Relaxed structures: Ru2GeSi

One point defect at a time was put into Ru2GeSi: Si vacancy; C interstitial. The perfect cell has 32 atoms. Its lattice was held, and the atoms relaxed.

A neutral Si vacancy in Ru2GeSi (P21), 32-atom cell, relaxed in PBE:
31
Lattice="-4.8163 -4.7188 4.8244 -4.8163 4.7188 -4.8244 4.8163 -4.895 -4.8243" pbc="T T T"
Ru -0.571 -1.896 -7.788
Si -0.867 0.601 -6.868
Ge -1.664 -1.687 -5.359
Ru -4.18 -0.755 -5.449
Ge -4.053 -3.285 -4.383
Ge -4.071 1.526 -4.408
Ru 3.105 -4.215 -4.277
Ge 0.808 -3.374 -4.313
Ru -1.791 -4.293 -4.223
Ru -1.801 0.537 -4.21
Ru -5.4 -1.823 -2.968
Ru -0.62 -1.826 -3.028
Ru -0.623 -6.612 -2.908
Si -3.178 -5.616 -2.792
Si -3.167 -0.845 -2.824
Si -0.714 -4.086 -2.036
Si -0.806 0.735 -1.992
Si -5.61 0.769 -1.983
Ru 1.781 -3.043 -1.859
Ru -2.969 -3.073 -1.844
Ru -3.028 1.761 -1.849
Ru -4.197 -5.381 -0.599
Ru -4.184 -0.634 -0.648
Ru 0.626 -0.639 -0.638
Ge -1.648 -6.446 -0.408
Ge -6.435 -1.656 -0.426
Ge -1.694 -1.593 -0.343
Ge -4.023 -3.098 0.464
Ru -1.779 -4.193 0.631
Si -3.212 -5.545 1.987
Ru -3.081 -2.997 2.962

A neutral C interstitial in Ru2GeSi (P21), 32-atom cell, relaxed in PBE:
33
Lattice="-4.8163 -4.7188 4.8244 -4.8163 4.7188 -4.8244 4.8163 -4.895 -4.8243" pbc="T T T"
Ru -0.575 -1.938 -7.846
Si -0.827 0.635 -6.818
Ru 0.631 -0.734 -5.481
Ge -1.646 -1.733 -5.257
Ru -4.107 -1.027 -5.158
Ge 0.795 -3.262 -4.444
Ge -4.023 1.461 -4.425
Ru -1.787 -4.301 -4.25
Ru 3.105 -4.231 -4.281
Ge -4.038 -3.34 -4.338
Ru -1.705 0.574 -4.247
Si 1.861 -5.862 -3.104
Ru -0.597 -1.793 -3.016
Ru -0.523 -6.535 -2.931
Ru -5.465 -1.848 -2.856
Si -3.164 -0.856 -2.864
Si -3.171 -5.651 -2.836
C 0.664 -4.905 -2.109
Si -5.573 0.698 -2.051
Si -0.892 -3.966 -2.024
Ru 1.742 -3.062 -1.928
Ru -2.947 1.737 -1.9
Ru -3.052 -3.06 -1.837
Ru -8.973 -0.636 -0.651
Ru -4.112 -0.616 -0.635
Ge -1.57 -1.614 -0.517
Ge -1.647 -6.46 -0.391
Ge -6.42 -1.659 -0.438
Ge -4.049 -3.228 0.431
Ru -1.728 -4.201 0.535
Si -3.153 -5.541 1.982
Si -5.535 -3.952 2.776
Ru -2.962 -3.052 2.909
